Relaxed structures: CdHg4ZnSe6

The amount of P in CdHg4ZnSe6 was varied, by putting it in place of one Se atom (site 4 of 4) in cells of 48 and 12 atoms. In each cell the atoms and the lattice relaxed.

P substituting for Se (site 4 of 4) in CdHg4ZnSe6 (Cm), 4.17% P, relaxed in PBEsol:
48
Lattice="6.152 -6.3844 -6.9475 -6.152 -6.3844 6.9475 -8.623 6.3844 -6.9565" pbc="T T T"
Hg -1.222 -2.152 -10.427
Zn -4.922 0 -10.417
Se -6.091 -2.004 -9.602
Se -2.589 0 -9.619
Se -6.091 2.004 -9.602
Cd -2.436 0 -6.992
Cd -6.067 -6.384 -6.927
Hg -2.58 -4.529 -6.856
Hg -6.141 -2.074 -6.944
Hg -6.141 2.074 -6.944
Se -7.39 -4.249 -6.121
Se -0.023 -4.227 -6.138
Se -3.643 -2.156 -6.14
Se -3.643 2.156 -6.14
Se -7.39 4.249 -6.121
P -3.812 -6.384 -5.88
Se 3.639 -6.384 -5.922
Se -7.423 0 -5.921
Zn -3.66 -6.384 -3.568
Hg 0.013 -8.511 -3.499
Hg 0.013 -4.258 -3.499
Hg -7.374 -4.232 -3.48
Hg -3.719 -2.129 -3.506
Zn -7.402 0 -3.46
Hg -3.719 2.129 -3.506
Hg -11.049 -2.119 -3.433
Hg -11.049 2.119 -3.433
Se -4.844 -8.373 -2.662
Se -4.844 -4.396 -2.662
Se -1.176 -2.008 -2.67
Se -1.36 -6.384 -2.65
Se -8.533 -2.006 -2.6
Se -12.454 0 -2.626
Se -5.066 0 -2.647
Se -8.533 2.006 -2.6
Hg -1.253 -10.701 -0.034
Hg -4.913 -8.451 -0.024
Cd -1.214 -6.384 -0.021
Hg -4.913 -4.318 -0.024
Hg -1.253 -2.068 -0.034
Cd -4.939 0 -0.005
Hg -8.732 -1.856 0.092
Se -6.175 -2.157 0.809
Se -2.44 -8.519 0.868
Se -2.44 -4.25 0.868
Se -6.185 -6.384 1.029
Zn -6.147 -6.384 3.493
Se -7.328 -4.376 4.277

P substituting for Se (site 4 of 4) in CdHg4ZnSe6 (Cm), 16.7% P, relaxed in PBEsol:
12
Lattice="3.6537 -6.3417 -0.0047 3.6537 6.3417 -0.0047 -2.4446 0 6.9134" pbc="T T T"
Hg 5.983 -1.857 0.073
Hg 5.983 1.857 0.073
Se 1.225 -2.145 0.781
Se 1.225 2.145 0.781
P 4.768 0 1.068
Hg 1.267 -2.112 3.42
Zn 4.866 0 3.39
Hg 1.267 2.112 3.42
Se 3.759 -1.998 4.311
Se -0.121 0 4.261
Se 3.759 1.998 4.311
Cd 0.078 0 6.892
